Cubic NbIrCuAl from first principles

The starting structure is a calculated one from the Open Quantum Materials Database.

We optimised the atoms and lattice with plane-wave r2SCAN in VASP, keeping the symmetry. We then ran the hybrid HSE06 (Quantum ESPRESSO) on the result. For comparison we relaxed it with PBEsol (VASP) and the machine-learned potential PET-OMat-S+D3(BJ).

Computing times, on virtual CPUs of a shared Intel Xeon server
Method | k-points | One run
r2SCAN (VASP) | 8×8×8 | not given
r2SCAN (GPAW) | 8×8×8 | 48 s on 2 CPUs
PBEsol (VASP) | 8×8×8 | not given
LAK (VASP) | 8×8×8 | not given
HLE17 (VASP) | 8×8×8 | not given
N12-SX (VASP) | 4×4×4 | not given
HSE06 (Quantum ESPRESSO) | 4×4×4 | not given
PET-OMat-S+D3(BJ) | n/a | under 1 s on 1 CPU
One run is the wall time to compute the 4-atom cell from scratch, at fixed geometry with those k-points, plus any analysis of its bands, orbitals and charges, which differs between methods.

Spin-orbit coupling is left out of the properties listed below, though the crystal holds Ir.

The crystal is cubic (F-43m). Its primitive cell in POSCAR format:
NbIrCuAl
1.0
0 3.0804 3.0804
3.0804 0 3.0804
3.0804 3.0804 0
Al Cu Nb Ir
1 1 1 1
Direct
0.5 0.5 0.5
0.25 0.25 0.25
0 0 0
0.75 0.75 0.75

Property | r2SCAN | HSE06 | PBEsol | PET-OMat-S+D3(BJ)
Band gap (eV) | 0.11 | 0.50 | 0.00 | n/a
Formation energy (eV/atom) | −0.567 | n/a | −0.486 | −0.463
Volume per atom (Å³) | 14.61 | n/a | 14.43 | 14.42
Bulk modulus (GPa) | n/a | n/a | 215 | 214
Shear modulus (GPa) | n/a | n/a | 33 | 39
Highest TO phonon at Γ (cm⁻¹) | n/a | n/a | 284 | 288

At 0 K, PBEsol finds no imaginary vibration at the zone centre.